Relaxed structures: BaPdSn

One point defect at a time was put into BaPdSn: Pd vacancy; Sn interstitial; H interstitial. The perfect cell has 24 atoms. Its lattice was held, and the atoms relaxed.

BaPdSn (P213), relaxed in r2SCAN:
{"group": "P2_13", "cell": {"a": 7.157}, "sites": [["Ba", "4a", 0.0998, 0.0998, 0.0998], ["Pd", "4a", 0.1663, 0.3337, 0.6663], ["Sn", "4a", 0.0884, 0.5884, 0.9116]]}

A neutral Pd vacancy in BaPdSn (P213), 24-atom cell, relaxed in r2SCAN:
{"group": "R3", "cell": {"a": 10.122, "c": 24.793}, "sites": [["Ba", "3a", 0, 0, 0.0502], ["Ba", "3a", 0, 0, 0.554], ["Ba", "9b", 0.0323, 0.272, 0.3141], ["Ba", "9b", 0.039, 0.2665, 0.8173], ["Pd", "3a", 0, 0, 0.9201], ["Pd", "9b", 0.0317, 0.7571, 0.697], ["Pd", "9b", 0.0477, 0.6043, 0.8576], ["Sn", "3a", 0, 0, 0.2006], ["Sn", "3a", 0, 0, 0.7086], ["Sn", "9b", 0.1011, 0.7099, 0.5995], ["Sn", "9b", 0.1426, 0.7066, 0.0984]]}

A neutral Pd vacancy in BaPdSn (P213), 24-atom cell, relaxed in PBEsol:
{"group": "R3", "cell": {"a": 10.01, "c": 24.52}, "sites": [["Ba", "3a", 0, 0, 0.0489], ["Ba", "3a", 0, 0, 0.5575], ["Ba", "9b", 0.0332, 0.2727, 0.313], ["Ba", "9b", 0.0419, 0.2677, 0.8174], ["Pd", "3a", 0, 0, 0.9193], ["Pd", "9b", 0.0271, 0.752, 0.6983], ["Pd", "9b", 0.0435, 0.5992, 0.8565], ["Sn", "3a", 0, 0, 0.1989], ["Sn", "3a", 0, 0, 0.71], ["Sn", "9b", 0.099, 0.7085, 0.5998], ["Sn", "9b", 0.1543, 0.7016, 0.0984]]}

A neutral Sn interstitial in BaPdSn (P213), 24-atom cell, relaxed in r2SCAN:
25
Lattice="7.1572 0 7.1572 0 7.1572 7.1572 0 -7.1572 7.1572" pbc="T T T"
Ba 2.897 -0.8 4.176
Pd 1.282 2.434 4.742
Sn 0.635 4.313 6.421
Sn 0.608 -2.997 6.665
Ba 1.133 1.017 7.621
Ba 0.605 -6.427 7.719
Sn 4.272 -0.718 7.678
Pd 2.34 4.61 8.337
Pd 2.362 -2.302 8.386
Pd 4.718 1.084 9.5
Ba 6.455 -2.871 9.853
Sn 2.997 -4.185 10.039
Sn 2.939 2.877 10.157
Sn 6.69 0.661 11.151
Ba 2.667 -0.734 11.259
Pd 1.035 2.433 11.883
Sn 5.702 -1.298 12.868
Pd 5.975 6.046 12.921
Ba 4.382 -4.421 13.491
Ba 4.318 2.824 13.543
Sn 3.786 -0.514 14.826
Pd 6.379 -0.901 15.563
Pd 4.726 1.236 16.492
Ba 6.347 -3.119 17.34
Sn 6.581 0.54 18.129

A neutral Sn interstitial in BaPdSn (P213), 24-atom cell, relaxed in PBEsol:
25
Lattice="7.0783 0 7.0783 0 7.0783 7.0783 0 -7.0783 7.0783" pbc="T T T"
Ba 2.892 -0.768 4.106
Pd 1.31 2.395 4.693
Sn 0.627 4.275 6.337
Sn 0.596 -2.985 6.596
Ba 1.114 1.044 7.544
Ba 0.582 -6.39 7.619
Sn 4.194 -0.734 7.614
Pd 2.3 4.567 8.261
Pd 2.214 -2.185 8.372
Pd 4.68 1.07 9.394
Ba 6.41 -2.842 9.738
Sn 2.98 -4.116 9.9
Sn 2.914 2.846 10.064
Sn 6.644 0.641 11.022
Ba 2.63 -0.703 11.153
Pd 1.019 2.38 11.769
Sn 5.62 -1.311 12.702
Pd 5.862 5.968 12.766
Ba 4.328 -4.397 13.354
Ba 4.26 2.814 13.395
Sn 3.762 -0.518 14.669
Pd 6.368 -0.933 15.383
Pd 4.729 1.269 16.24
Ba 6.269 -3.102 17.177
Sn 6.511 0.514 17.909

A neutral H interstitial in BaPdSn (P213), 24-atom cell, relaxed in r2SCAN:
{"group": "R3", "cell": {"a": 10.122, "c": 24.793}, "sites": [["Ba", "3a", 0, 0, 0.0528], ["Ba", "3a", 0, 0, 0.5521], ["Ba", "9b", 0.034, 0.2662, 0.8202], ["Ba", "9b", 0.0343, 0.2684, 0.3187], ["H", "3a", 0, 0, 0.34], ["Pd", "3a", 0, 0, 0.4111], ["Pd", "3a", 0, 0, 0.9203], ["Pd", "9b", 0.053, 0.7752, 0.6987], ["Pd", "9b", 0.0547, 0.7777, 0.1982], ["Sn", "3a", 0, 0, 0.2088], ["Sn", "3a", 0, 0, 0.7085], ["Sn", "9b", 0.1064, 0.7144, 0.6021], ["Sn", "9b", 0.1098, 0.7132, 0.1027]]}

A neutral H interstitial in BaPdSn (P213), 24-atom cell, relaxed in PBEsol:
{"group": "R3", "cell": {"a": 10.01, "c": 24.52}, "sites": [["Ba", "3a", 0, 0, 0.0531], ["Ba", "3a", 0, 0, 0.5513], ["Ba", "9b", 0.0361, 0.2722, 0.3189], ["Ba", "9b", 0.0364, 0.2669, 0.8206], ["H", "3a", 0, 0, 0.3366], ["Pd", "3a", 0, 0, 0.4081], ["Pd", "3a", 0, 0, 0.9191], ["Pd", "9b", 0.0534, 0.6099, 0.3661], ["Pd", "9b", 0.0541, 0.607, 0.8653], ["Sn", "3a", 0, 0, 0.2117], ["Sn", "3a", 0, 0, 0.7088], ["Sn", "9b", 0.106, 0.7141, 0.6021], ["Sn", "9b", 0.1112, 0.7138, 0.1026]]}
